Relaxed structures: CdCl2

Sheets with different numbers of (0001) layers were taken from layered CdCl2, stacked as in the bulk. Each sheet stands free in vacuum, and its atoms and in-plane lattice relaxed.

CdCl2 (R-3m), relaxed in PBE+D4 (CP2K):
{"group": "R-3m", "cell": {"a": 3.869, "c": 17.394}, "sites": [["Cd", "3a", 0, 0, 0], ["Cl", "6c", 0, 0, 0.2505]]}

A sheet of CdCl2 (R-3m), 1 layer, relaxed in PBE+D4 (CP2K):
3
Lattice="3.8578 0 0 -1.9289 3.341 0 0 0 15.89" pbc="T T F"
Cl 0 2.227 6.49
Cd 0 0 7.945
Cl 1.929 1.114 9.4

A sheet of CdCl2 (R-3m), 2 layers, relaxed in PBE+D4 (CP2K):
6
Lattice="3.8623 0 0 -1.9312 3.3449 0 0 0 21.7116" pbc="T T F"
Cl 0 2.23 6.478
Cd 0 0 7.932
Cl 1.931 1.115 9.378
Cl 0 0 12.333
Cd 1.931 1.115 13.78
Cl 0 2.23 15.234

A sheet of CdCl2 (R-3m), 4 layers, relaxed in PBE+D4 (CP2K):
12
Lattice="3.8644 0 0 -1.9322 3.3467 0 0 0 33.3548" pbc="T T F"
Cl 0 2.231 6.469
Cd 0 0 7.921
Cl 1.932 1.116 9.366
Cl 0 0 12.312
Cd 1.932 1.116 13.758
Cl 0 2.231 15.203
Cl 1.932 1.116 18.151
Cd 0 2.231 19.597
Cl 0 0 21.042
Cl 0 2.231 23.989
Cd 0 0 25.434
Cl 1.932 1.116 26.886
